Pb2Cl2BrI (R3m)

Pb2Cl2BrI was modelled from Ba2Cl2BrI (R3m; itself made from BaClBr by substitution) by replacing Ba by Pb.

How was it computed?
Structure relaxed by PBE in the program ABINIT. Also run on that structure: the hybrid PBE0 (VASP). Relaxed separately: the machine-learned potential PET-OMat-S+D3(BJ) and r2SCAN (VASP).

Computing times, on virtual CPUs of a shared server
Method | k-points | One run
PBE (ABINIT) | 6×6×6 | 3.6 min on 8 CPUs
r2SCAN (VASP) | 6×6×6 | not given
PBE0 (VASP) | 3×3×3 | not given
PET-OMat-S+D3(BJ) | n/a | under 1 s on 1 CPU
One run is the wall time to compute the 6-atom cell from scratch, at fixed geometry with those k-points, plus any analysis of its bands, orbitals and charges, which differs between methods.

The cell's proportions changed by 57% as it relaxed. The PBE0 k-mesh misses a band edge, which was reached by a step of 0.19 eV along the PBE bands. Spin-orbit coupling is left out of the properties listed below, though the crystal holds I and Pb. The formation energy's elemental references include the Br2 molecule and the I2 molecule.

Where are the atoms?
Trigonal, R3m (No. 160, hexagonal axes), with a = 4.493 Å, c = 41.490 Å
Cl 3a (0, 0, 0.7411), 3a (0, 0, 0.2501)
Br 3a (0, 0, 0.0002)
I 3a (0, 0, 0.5022)
Pb 3a (0, 0, 0.3735), 3a (0, 0, 0.8829)

What does the calculation predict?
Property | Method and value
Band gap (eV) | PBE gives 2.60, PBE0 gives 4.17, r2SCAN gives 2.96
Formation energy (eV/atom) | PBE gives −1.061, PET-OMat-S+D3(BJ) gives −1.226
Volume per atom (Å³) | PBE gives 40.30, PET-OMat-S+D3(BJ) gives 34.60, r2SCAN gives 35.76
Bulk modulus (GPa) | PET-OMat-S+D3(BJ) gives 16

In PBE the gap is indirect; the valence edge is mainly I p and Cl p; the conduction edge is mainly Pb p. Local-orbital WC in the program SIESTA has no result, as it relaxes the crystal to another structure.

What is known of its stability?
At 0 K, PET-OMat-S+D3(BJ) finds a vibration that is very soft or unstable.